Relaxed structures: Ta2NbWRu2

A uniaxial stress strained Ta2NbWRu2 along [001]. Positive strain is tensile. Indices refer to the conventional cell of the ordered crystal (Cmmm). The atoms and the rest of the lattice relaxed, so that the only stress is the imposed one.

Ta2NbWRu2 (Cmmm), -3% uniaxial strain along [001], relaxed in r2SCAN:
{"group": "Cmmm", "cell": {"a": 4.515, "b": 13.667, "c": 3.091}, "sites": [["Nb", "2c", 0, 0.5, 0.5], ["Ru", "4i", 0, 0.329, 0], ["Ta", "4j", 0, 0.1648, 0.5], ["W", "2a", 0, 0, 0]]}

Ta2NbWRu2 (Cmmm), -3% uniaxial strain along [001], relaxed in PBEsol:
{"group": "Cmmm", "cell": {"a": 4.489, "b": 13.586, "c": 3.081}, "sites": [["Nb", "2c", 0, 0.5, 0.5], ["Ru", "4i", 0, 0.329, 0], ["Ta", "4j", 0, 0.1647, 0.5], ["W", "2a", 0, 0, 0]]}

Ta2NbWRu2 (Cmmm), -3% uniaxial strain along [001], relaxed in HSE06:
{"group": "Cmmm", "cell": {"a": 4.497, "b": 13.648, "c": 3.074}, "sites": [["Nb", "2c", 0, 0.5, 0.5], ["Ru", "4i", 0, 0.3293, 0], ["Ta", "4j", 0, 0.1646, 0.5], ["W", "2a", 0, 0, 0]]}

Ta2NbWRu2 (Cmmm), -1.5% uniaxial strain along [001], relaxed in r2SCAN:
{"group": "Cmmm", "cell": {"a": 4.49, "b": 13.611, "c": 3.139}, "sites": [["Nb", "2c", 0, 0.5, 0.5], ["Ru", "4i", 0, 0.3292, 0], ["Ta", "4j", 0, 0.1648, 0.5], ["W", "2a", 0, 0, 0]]}

Ta2NbWRu2 (Cmmm), -1.5% uniaxial strain along [001], relaxed in PBEsol:
{"group": "Cmmm", "cell": {"a": 4.461, "b": 13.526, "c": 3.129}, "sites": [["Nb", "2c", 0, 0.5, 0.5], ["Ru", "4i", 0, 0.3293, 0], ["Ta", "4j", 0, 0.1648, 0.5], ["W", "2a", 0, 0, 0]]}

Ta2NbWRu2 (Cmmm), -1.5% uniaxial strain along [001], relaxed in HSE06:
{"group": "Cmmm", "cell": {"a": 4.472, "b": 13.604, "c": 3.122}, "sites": [["Nb", "2c", 0, 0.5, 0.5], ["Ru", "4i", 0, 0.3294, 0], ["Ta", "4j", 0, 0.1644, 0.5], ["W", "2a", 0, 0, 0]]}

Ta2NbWRu2 (Cmmm), +1.5% uniaxial strain along [001], relaxed in r2SCAN:
{"group": "Cmmm", "cell": {"a": 4.438, "b": 13.5, "c": 3.235}, "sites": [["Nb", "2c", 0, 0.5, 0.5], ["Ru", "4i", 0, 0.3296, 0], ["Ta", "4j", 0, 0.1654, 0.5], ["W", "2a", 0, 0, 0]]}

Ta2NbWRu2 (Cmmm), +1.5% uniaxial strain along [001], relaxed in PBEsol:
{"group": "Cmmm", "cell": {"a": 4.408, "b": 13.402, "c": 3.224}, "sites": [["Nb", "2c", 0, 0.5, 0.5], ["Ru", "4i", 0, 0.3297, 0], ["Ta", "4j", 0, 0.1655, 0.5], ["W", "2a", 0, 0, 0]]}

Ta2NbWRu2 (Cmmm), +1.5% uniaxial strain along [001], relaxed in HSE06:
{"group": "Cmmm", "cell": {"a": 4.434, "b": 13.499, "c": 3.217}, "sites": [["Nb", "2c", 0, 0.5, 0.5], ["Ru", "4i", 0, 0.3296, 0], ["Ta", "4j", 0, 0.1646, 0.5], ["W", "2a", 0, 0, 0]]}

Ta2NbWRu2 (Cmmm), +3% uniaxial strain along [001], relaxed in r2SCAN:
{"group": "Cmmm", "cell": {"a": 4.415, "b": 13.44, "c": 3.283}, "sites": [["Nb", "2c", 0, 0.5, 0.5], ["Ru", "4i", 0, 0.3298, 0], ["Ta", "4j", 0, 0.1658, 0.5], ["W", "2a", 0, 0, 0]]}

Ta2NbWRu2 (Cmmm), +3% uniaxial strain along [001], relaxed in PBEsol:
{"group": "Cmmm", "cell": {"a": 4.386, "b": 13.338, "c": 3.272}, "sites": [["Nb", "2c", 0, 0.5, 0.5], ["Ru", "4i", 0, 0.3299, 0], ["Ta", "4j", 0, 0.166, 0.5], ["W", "2a", 0, 0, 0]]}

Ta2NbWRu2 (Cmmm), +3% uniaxial strain along [001], relaxed in HSE06:
{"group": "Cmmm", "cell": {"a": 4.413, "b": 13.444, "c": 3.264}, "sites": [["Nb", "2c", 0, 0.5, 0.5], ["Ru", "4i", 0, 0.3298, 0], ["Ta", "4j", 0, 0.165, 0.5], ["W", "2a", 0, 0, 0]]}

Ta2NbWRu2 (Cmmm), +3% uniaxial strain along [001], other dimensions held, relaxed in r2SCAN:
{"group": "Cmmm", "cell": {"a": 4.464, "b": 13.555, "c": 3.283}, "sites": [["Nb", "2c", 0, 0.5, 0.5], ["Ru", "4i", 0, 0.3296, 0], ["Ta", "4j", 0, 0.1656, 0.5], ["W", "2a", 0, 0, 0]]}

Ta2NbWRu2 (Cmmm), +3% uniaxial strain along [001], other dimensions held, relaxed in PBEsol:
{"group": "Cmmm", "cell": {"a": 4.433, "b": 13.464, "c": 3.272}, "sites": [["Nb", "2c", 0, 0.5, 0.5], ["Ru", "4i", 0, 0.3297, 0], ["Ta", "4j", 0, 0.1658, 0.5], ["W", "2a", 0, 0, 0]]}

Ta2NbWRu2 (Cmmm), +3% uniaxial strain along [001], other dimensions held, relaxed in HSE06:
{"group": "Cmmm", "cell": {"a": 4.452, "b": 13.556, "c": 3.264}, "sites": [["Nb", "2c", 0, 0.5, 0.5], ["Ru", "4i", 0, 0.3297, 0], ["Ta", "4j", 0, 0.1647, 0.5], ["W", "2a", 0, 0, 0]]}
